Crystal record: FeCoAl2As2 (R-3m)

The starting structure is that of CoSi2 (Fm-3m), with half of the Co replaced by Fe and Si replaced by equal parts of Al and As in one ordered arrangement.

PBE: plane-wave DFT (GPAW), gave the structure
MACE-MPA-0: machine-learned potential, relaxed for itself

Computing times, on virtual CPUs of a shared server
Method | k-points | One run
PBE (GPAW) | 11×11×11 | 15 min on 8 CPUs
MACE-MPA-0 | n/a | under 1 s on 1 CPU
One run is the wall time to compute the 6-atom cell from scratch, at fixed geometry with those k-points, plus any analysis of its bands, orbitals and charges, which differs between methods.

The density of states is a broadened average over interpolated bands, and can be 20% or more from the value at the Fermi level itself. The spins were started parallel, and another order may lie lower.

Property | Method and value
Formation energy (eV/atom) | PBE gives −0.280, MACE-MPA-0 gives −0.271
Spin moment per atom (μB) | PBE gives 0.06
Volume per atom (Å³) | PBE gives 15.04, MACE-MPA-0 gives 15.06
Bulk modulus (GPa) | MACE-MPA-0 gives 82
Density of states at E_F (states/eV per atom) | PBE gives 0.67

It has no band gap in PBE, and the states at the Fermi level are mainly Fe d and Co d.

At 0 K, MACE-MPA-0 finds no imaginary vibration in a supercell of 24 atoms.

data_FeCoAl2As2
_symmetry_space_group_name_H-M 'R-3m'
_symmetry_Int_Tables_number 166
_cell_length_a 3.849
_cell_length_b 3.849
_cell_length_c 21.103
_cell_angle_alpha 90
_cell_angle_beta 90
_cell_angle_gamma 120
loop_
_atom_site_label
_atom_site_fract_x
_atom_site_fract_y
_atom_site_fract_z
Al1 0 0 0.378
Fe1 0 0 0.5
Co1 0 0 0
As1 0 0 0.1139